MnFe2Pt (P3m1)

This crystal was modelled from MnFe2Co (P3m1; itself made from MnFe3 by substitution) by replacing Co by Pt. The last PBE run on this cell left a force of 1.24 eV/Å and a stress of 11.1 GPa, so it isn't at rest in the electronic state that this run found. That state may be a false one, with values that are far off.

PBE: plane-wave DFT (VASP), gave the structure
SevenNet-0: machine-learned potential, relaxed for itself

Computing times, on virtual CPUs of a shared server
Method | k-points | One run
PBE (VASP) | 18×18×5 | 2.2 min on 4 CPUs
SCAN (VASP) | 18×18×5 | 13 min on 4 CPUs
SevenNet-0 | n/a | under 1 s on 1 CPU
One run is the wall time to compute the 4-atom cell from scratch, at fixed geometry with those k-points, plus any analysis of its bands, orbitals and charges, which differs between methods.

The formation energy's elemental references include antiferromagnetic fcc Mn. The plasma energy is the unscreened one, from the bands' slopes on the Fermi surface, which was sampled on a fine grid of its own, and not on the k-mesh. It is not the plasmon's energy, which is shifted by transitions between bands. Among metals that have been measured, Drude fits to optical data mostly come within 10% of such values for simple and noble metals. They are up to about 40% lower for transition metals and their compounds, and lower still for strongly correlated ones. The mean over directions is a root mean square. Spin-orbit coupling can matter with Pt: in tests on metals with 5d elements, it lowered the plasma energy by 5% typically and 17% at most. The spins were started parallel, and another order may lie lower.

The crystal is trigonal, P3m1 (No. 156), with a = 2.638 Å, c = 8.494 Å. Its sites are Mn 1b (1/3, 2/3, 0.986); Fe 1b (1/3, 2/3, 0.509), 1a (0, 0, 0.759); Pt 1a (0, 0, 0.246).

Method | Formation energy (eV/atom) | Spin moment per atom (μB) | Volume per atom (Å³) | Drude plasma energy (mean over directions), in eV
PBE | 0.180 | 2.09 | 12.80 | 4.57
SevenNet-0 | 0.106 | n/a | 12.85 | n/a

It has no band gap in PBE, and the states at the Fermi level are mainly Fe d and Mn d. In GPAW, PBE gives a spin moment per atom of 2.31 μB and a volume per atom of 13.74 Å³. WC in the program Quantum ESPRESSO disagrees on the spin moment per atom, giving 0.48 μB.

At 0 K, SevenNet-0 finds it unstable, with imaginary vibration in a supercell of 64 atoms (down to 52i cm⁻¹). In PBE it is unstable against its elements.